HfWGa6 (C2/m)

This crystal was derived from TiWGa6 (C2/m; itself made from TaGa3 by substitution) by replacing Ti by Hf.

Method
GPAW relaxed the cell in PBE, with GPAW's PBE PAW data sets, plane waves to 550 eV, Gaussian smearing of 0.1 eV. A copy was also relaxed with the machine-learned potential SevenNet-l3i5 and r2SCAN (VASP).

Computing times, on virtual CPUs of a shared server
Method | k-points | One run
PBE (GPAW) | 10×10×5 | 3.7 min on 4 CPUs
r2SCAN (VASP) | 10×10×5 | not given
SevenNet-l3i5 | n/a | 1 s on 1 CPU
One run is the wall time to compute the 8-atom cell from scratch, at fixed geometry with those k-points, plus any analysis of its bands, orbitals and charges, which differs between methods.

The density of states is a broadened average over interpolated bands, and can be 20% or more from the value at the Fermi level itself.

Structure
The crystal is monoclinic (C2/m). Its primitive cell in extended XYZ format, in Å:
8
Lattice="4.8042 -1.932 0.0118 4.8042 1.932 0.0118 -3.07 0 7.0556" pbc="T T T"
Hf -1.535 0 3.528
Ga 2.481 0 5.371
Ga 5.291 0 4.447
Ga -0.288 0 6.181
Ga 4.057 0 1.709
Ga 6.827 0 0.899
Ga 1.247 0 2.632
W 0 0 0

Stability
At 0 K, SevenNet-l3i5 finds it unstable, with imaginary vibration in a supercell of 64 atoms (down to 51i cm⁻¹).

Properties
Property | PBE | SevenNet-l3i5 | r2SCAN
Formation energy (eV/atom) | −0.136 | −0.147 | n/a
Volume per atom (Å³) | 16.39 | 16.15 | 15.75
Bulk modulus (GPa) | n/a | 112 | n/a
Density of states at E_F (states/eV per atom) | 0.36 | n/a | 0.27

It has no band gap in PBE.